Relaxed structures: Ta2MoPd

In Ta2MoPd, one Mo atom in 8 was replaced by V, Fe or W. All runs used one cell of 32 atoms, in which the atoms and the lattice relaxed.

Ta2MoPd (P4/mmm), relaxed in HSE06:
{"group": "P4/mmm", "cell": {"a": 3.248, "c": 6.269}, "sites": [["Mo", "1c", 0.5, 0.5, 0], ["Pd", "1d", 0.5, 0.5, 0.5], ["Ta", "2g", 0, 0, 0.2376]]}

Ta2MoPd (P4/mmm), relaxed in HISS:
{"group": "P4/mmm", "cell": {"a": 3.242, "c": 6.267}, "sites": [["Mo", "1c", 0.5, 0.5, 0], ["Pd", "1d", 0.5, 0.5, 0.5], ["Ta", "2g", 0, 0, 0.2372]]}

V substituting for Mo in Ta2MoPd (P4/mmm), 1 in 8, relaxed in r2SCAN:
{"group": "I4/mmm", "cell": {"a": 9.186, "c": 12.53}, "sites": [["Mo", "2b", 0, 0, 0.5], ["Mo", "4c", 0, 0.5, 0], ["Mo", "8h", 0.2494, 0.2494, 0], ["Pd", "4d", 0, 0.5, 0.25], ["Pd", "4e", 0, 0, 0.25], ["Pd", "8f", 0.25, 0.25, 0.25], ["Ta", "16n", 0, 0.2477, 0.1189], ["Ta", "16n", 0, 0.2508, 0.3807], ["V", "2a", 0, 0, 0]]}

V substituting for Mo in Ta2MoPd (P4/mmm), 1 in 8, relaxed in PBEsol:
{"group": "I4/mmm", "cell": {"a": 9.138, "c": 12.434}, "sites": [["Mo", "2b", 0, 0, 0.5], ["Mo", "4c", 0, 0.5, 0], ["Mo", "8h", 0.2494, 0.2494, 0], ["Pd", "4d", 0, 0.5, 0.25], ["Pd", "4e", 0, 0, 0.2502], ["Pd", "8f", 0.25, 0.25, 0.25], ["Ta", "16n", 0, 0.2477, 0.1191], ["Ta", "16n", 0, 0.2508, 0.3804], ["V", "2a", 0, 0, 0]]}

Fe substituting for Mo in Ta2MoPd (P4/mmm), 1 in 8, spin-polarized, relaxed in r2SCAN:
{"group": "I4/mmm", "cell": {"a": 9.165, "c": 12.556}, "sites": [["Fe", "2a", 0, 0, 0], ["Mo", "2b", 0, 0, 0.5], ["Mo", "4c", 0, 0.5, 0], ["Mo", "8h", 0.2484, 0.2484, 0], ["Pd", "4d", 0, 0.5, 0.25], ["Pd", "4e", 0, 0, 0.2476], ["Pd", "8f", 0.25, 0.25, 0.25], ["Ta", "16n", 0, 0.2483, 0.1189], ["Ta", "16n", 0, 0.2505, 0.3808]]}

Fe substituting for Mo in Ta2MoPd (P4/mmm), 1 in 8, spin-polarized, relaxed in PBEsol:
{"group": "I4/mmm", "cell": {"a": 9.111, "c": 12.456}, "sites": [["Fe", "2a", 0, 0, 0], ["Mo", "2b", 0, 0, 0.5], ["Mo", "4c", 0, 0.5, 0], ["Mo", "8h", 0.2483, 0.2483, 0], ["Pd", "4d", 0, 0.5, 0.25], ["Pd", "4e", 0, 0, 0.2487], ["Pd", "8f", 0.25, 0.25, 0.25], ["Ta", "16n", 0, 0.2476, 0.119], ["Ta", "16n", 0, 0.2507, 0.3804]]}

W substituting for Mo in Ta2MoPd (P4/mmm), 1 in 8, relaxed in r2SCAN:
{"group": "I4/mmm", "cell": {"a": 9.21, "c": 12.527}, "sites": [["Mo", "2b", 0, 0, 0.5], ["Mo", "4c", 0, 0.5, 0], ["Mo", "8h", 0.2499, 0.2499, 0], ["Pd", "4d", 0, 0.5, 0.25], ["Pd", "4e", 0, 0, 0.25], ["Pd", "8f", 0.25, 0.25, 0.25], ["Ta", "16n", 0, 0.2498, 0.3806], ["Ta", "16n", 0, 0.2504, 0.1198], ["W", "2a", 0, 0, 0]]}

W substituting for Mo in Ta2MoPd (P4/mmm), 1 in 8, relaxed in PBEsol:
{"group": "I4/mmm", "cell": {"a": 9.163, "c": 12.43}, "sites": [["Mo", "2b", 0, 0, 0.5], ["Mo", "4c", 0, 0.5, 0], ["Mo", "8h", 0.2499, 0.2499, 0], ["Pd", "4d", 0, 0.5, 0.25], ["Pd", "4e", 0, 0, 0.25], ["Pd", "8f", 0.25, 0.25, 0.25], ["Ta", "16n", 0, 0.2498, 0.3804], ["Ta", "16n", 0, 0.2505, 0.12], ["W", "2a", 0, 0, 0]]}

W substituting for Mo in Ta2MoPd (P4/mmm), 1 in 8, relaxed in HSE06:
{"group": "I4/mmm", "cell": {"a": 9.193, "c": 12.537}, "sites": [["Mo", "2b", 0, 0, 0.5], ["Mo", "4c", 0, 0.5, 0], ["Mo", "8h", 0.2499, 0.2499, 0], ["Pd", "4d", 0, 0.5, 0.25], ["Pd", "4e", 0, 0, 0.2498], ["Pd", "8f", 0.25, 0.25, 0.25], ["Ta", "16n", 0, 0.2498, 0.3814], ["Ta", "16n", 0, 0.2506, 0.1192], ["W", "2a", 0, 0, 0]]}

W substituting for Mo in Ta2MoPd (P4/mmm), 1 in 8, relaxed in HISS:
{"group": "I4/mmm", "cell": {"a": 9.178, "c": 12.526}, "sites": [["Mo", "2b", 0, 0, 0.5], ["Mo", "4c", 0, 0.5, 0], ["Mo", "8h", 0.2499, 0.2499, 0], ["Pd", "4d", 0, 0.5, 0.25], ["Pd", "4e", 0, 0, 0.2497], ["Pd", "8f", 0.25, 0.25, 0.25], ["Ta", "16n", 0, 0.2497, 0.3815], ["Ta", "16n", 0, 0.2506, 0.1191], ["W", "2a", 0, 0, 0]]}
